Relaxed structures: La5Ga

In La5Ga, every Ga atom was replaced by Al or Si. Each began in the structure of La5Ga, and the atoms and the lattice relaxed within its symmetry.

La5Ga (Cmmm), relaxed in PBEsol (doubtful: it relaxed to a cell whose proportions differ from the given one's by over 8%):
{"group": "Cmmm", "cell": {"a": 4.875, "b": 15.258, "c": 4.811}, "sites": [["Ga", "2c", 0, 0.5, 0.5], ["La", "2a", 0, 0, 0], ["La", "4i", 0, 0.3482, 0], ["La", "4j", 0, 0.169, 0.5]]}

La5Ga (Cmmm), relaxed in r2SCAN+D3(BJ)-ATM:
{"group": "Cmmm", "cell": {"a": 4.982, "b": 16.042, "c": 4.719}, "sites": [["Ga", "2c", 0, 0.5, 0.5], ["La", "2a", 0, 0, 0], ["La", "4i", 0, 0.3542, 0], ["La", "4j", 0, 0.1753, 0.5]]}

La5Al (Cmmm), relaxed in PBEsol (doubtful: two programs disagree under PBEsol):
{"group": "Cmmm", "cell": {"a": 4.896, "b": 15.124, "c": 4.923}, "sites": [["Al", "2c", 0, 0.5, 0.5], ["La", "2a", 0, 0, 0], ["La", "4i", 0, 0.3448, 0], ["La", "4j", 0, 0.1676, 0.5]]}

La5Si (Cmmm), relaxed in PBEsol (doubtful: two programs disagree under PBEsol):
{"group": "Cmmm", "cell": {"a": 4.781, "b": 15.445, "c": 4.787}, "sites": [["La", "2a", 0, 0, 0], ["La", "4i", 0, 0.3503, 0], ["La", "4j", 0, 0.157, 0.5], ["Si", "2c", 0, 0.5, 0.5]]}

La5Si (Cmmm), relaxed in r2SCAN+D3(BJ)-ATM:
{"group": "Cmmm", "cell": {"a": 4.842, "b": 15.937, "c": 4.817}, "sites": [["La", "2a", 0, 0, 0], ["La", "4i", 0, 0.3522, 0], ["La", "4j", 0, 0.1571, 0.5], ["Si", "2c", 0, 0.5, 0.5]]}
